KCo2F5 (Imma)

The starting structure is that of CsPd2F5 (Imma), with Pd replaced by Co, and Cs replaced by K.

VASP relaxed the atoms and the lattice in PBE+U, with PBE PAW potentials (F, K_sv, Co), a 520 eV cutoff, Gaussian smearing of 0.05 eV, U = 3.32 eV on Co d and 5×5×5 k-points along the computed cell's own vectors. r2SCAN was run once at that geometry, with no U, from the same starting spins. The spins are collinear and spin–orbit coupling is left out, so no moment has an orbital part. An atom's moment is the part within a sphere round it, so the atoms' moments needn't add up to the cell's. In a test, such moments on V to Ni lay typically 0.2 to 0.4 μB from measured ordered moments. In a test, a search of spin orders like the one below ended with antiparallel spins for three in four known antiferromagnets, and with parallel ones for seven in eight ferromagnets.

Computing times, on virtual CPUs of a shared Intel Xeon server
Method | k-points | Work | Runs | Total CPU time
PBE+U (VASP) | 5×5×5 | 1 cell of 16 atoms, relaxed | 8 | 55 h
r2SCAN (VASP) | 5×5×5 | 1 cell of 16 atoms, fixed geometry | 1 | 22 h
A total includes any relaxation, mostly from another method's geometry, and further runs for band edges, spin states, other properties or references, whose cells and meshes can differ.

The PBE+U formation energy is against the pure elements, each relaxed by the same method but with no U on Co. It includes the fitted corrections of Wang et al. (2021) that the Materials Project uses: −0.462 eV for each F and −1.638 eV for each Co. In a test on known compounds, such values lay typically 0.05 eV per atom from measured enthalpies, and over 0.18 in one case of ten. It doesn't show whether the crystal is stable against other compounds.

Net spin moment of the 16-atom cell: PBE+U gives 0.00 μB, r2SCAN gives 0.00 μB
Formation energy: PBE+U gives −2.471 eV/atom
Volume: PBE+U gives 15.25 Å³ per atom

In PBE+U the state given has antiparallel spins that cancel, and a gap at the computed k-points. Its spins started with sizes of 4 μB on Co. The crystal was first relaxed from a start with parallel spins, and two other patterns of signs were then tried at that geometry. The lower lay 18 meV per atom of Co below the first state, so it was relaxed in its turn and is the one given. The first had parallel spins, with a net moment of 12.00 μB for this cell. An order that wasn't tried may lie lower. The relaxation kept the symmetry of the atoms and their starting spins. Any distortions of under 0.02 Å were then averaged out.

The crystal is orthorhombic (Imma). Its 16-atom cell in POSCAR format:
KCo2F5
1.0
-3.0767 3.7117 5.3429
3.0767 -3.7117 5.3429
3.0767 3.7117 -5.3429
F K Co
10 2 4
Direct
0.4479 0.1291 0.8191
0.5521 0.3712 0.6811
0.1901 0.8709 0.8189
0.8099 0.6288 0.6809
0.5521 0.8709 0.1809
0.4479 0.6288 0.3189
0.8256 0.5756 0.25
0.1744 0.4244 0.75
0.1901 0.3712 0.3191
0.8099 0.1291 0.1811
0.8448 0.0948 0.75
0.1552 0.9052 0.25
0.5 0.5 0.5
0.5 0 0
0.5 0.5 0
0 0.5 0.5

Spin moments in μB, in the same order of atoms:
PBE+U: 0.03 0.03 0.03 0.03 0.03 0.03 −0.06 −0.06 0.03 0.03 0.00 0.00 2.73 2.73 −2.78 −2.78
r2SCAN: 0.03 0.03 0.03 0.03 0.03 0.03 −0.07 −0.07 0.03 0.03 0.00 0.00 2.70 2.70 −2.75 −2.75